Cd3ZnS3Se (Pm)

The starting structure is that of CdS (P6_3mc), with 1/4 of the S replaced by Se and 1/4 of the Cd replaced by Zn in one ordered arrangement.

VASP relaxed the cell in r2SCAN, with PBE PAW potentials (S, Zn, Se, Cd), a 450 eV cutoff, Gaussian smearing of 0.02 eV. That geometry also served for the hybrid HSE06 (VASP). A copy was also relaxed with PBEsol (VASP) and the machine-learned potential PET-MAD-S 1.6.

Computing times, on virtual CPUs of a shared Intel Xeon server
Method | k-points | One run
r2SCAN (VASP) | 4×6×4 | not given
r2SCAN (GPAW) | 4×6×4 | 2.9 min on 6 CPUs
PBEsol (VASP) | 4×6×4 | not given
GLLB-SC (GPAW) | 4×6×4 | 77 s on 2 CPUs
HSE06 (VASP) | 2×3×2 | not given
PET-MAD-S 1.6 | n/a | under 1 s on 1 CPU
One run is the wall time to compute the 8-atom cell from scratch, at fixed geometry with those k-points, plus any analysis of its bands, orbitals and charges, which differs between methods.

The formation energy's elemental references include the S8 molecule.

The crystal is monoclinic (Pm). Its primitive cell in extended XYZ format, in Å:
8
Lattice="0 -0.0221 6.7204 4.12 0 0 0 7.1435 -0.0017" pbc="T T T"
S 0 2.376 4.351
S 0 4.636 0.78
S 2.06 5.928 4.146
Zn 0 2.425 6.685
Se 2.06 1.309 0.769
Cd 2.06 1.213 3.425
Cd 0 4.7 3.33
Cd 2.06 5.886 6.695

Zn has 2 S at 2.33 to 2.34 and 2 Se at 2.49 Å.

Property | r2SCAN | HSE06 | PBEsol | PET-MAD-S 1.6
Band gap (eV) | 1.64 | 2.24 | 1.09 | n/a
Formation energy (eV/atom) | −0.817 | n/a | −0.639 | −0.851
Volume per atom (Å³) | 24.72 | n/a | 24.15 | 24.64
Bulk modulus (GPa) | n/a | n/a | n/a | 61
Harmonic-mean electron mass (m_e) | 0.148 | n/a | 0.111 | n/a
Harmonic-mean hole mass (m_e) | 0.41 | n/a | 0.31 | n/a

In r2SCAN the gap is direct; the valence edge is mainly S p and Se p; the conduction edge is mainly Cd s and S s.

At 0 K, PET-MAD-S 1.6 finds no imaginary vibration in a supercell of 32 atoms.